Trigonal TiW6 from first principles

The starting structure is that of W (Im-3m), with 1/7 of the W replaced by Ti in one ordered arrangement.

r2SCAN: meta-GGA DFT (VASP), gave the structure
PET-OMAD-S: machine-learned potential, relaxed for itself

Computing times, on virtual CPUs of a shared Intel Xeon server
Method | k-points | One run
r2SCAN (VASP) | 13×13×13 | 3.5 min on 12 CPUs
MS-PBEl (VASP) | 13×13×13 | 5.3 min on 12 CPUs
PET-OMAD-S | n/a | under 1 s on 1 CPU
One run is the wall time to compute the 7-atom cell from scratch, at fixed geometry with those k-points, plus any analysis of its bands, orbitals and charges, which differs between methods.

The density of states is a broadened average over interpolated bands, and can be 20% or more from the value at the Fermi level itself.

{"space_group": "R-3 (No. 148, hexagonal axes)", "abc_angstrom": [11.813, 11.813, 2.766], "angles": [90, 90, 120], "sites": [["Ti", "3a", 0, 0, 0], ["W", "18f", 0.286, 0.4285, 0.0032]]}

Property | r2SCAN | PET-OMAD-S
Formation energy (eV/atom) | −0.052 | −0.050
Volume per atom (Å³) | 15.92 | 15.65
Bulk modulus (GPa) | n/a | 262
Density of states at E_F (states/eV per atom) | 0.49 | n/a

It has no band gap in r2SCAN, and the states at the Fermi level are mainly W d and Ti d.

At 0 K, PET-OMAD-S finds no imaginary vibration in a supercell of 28 atoms.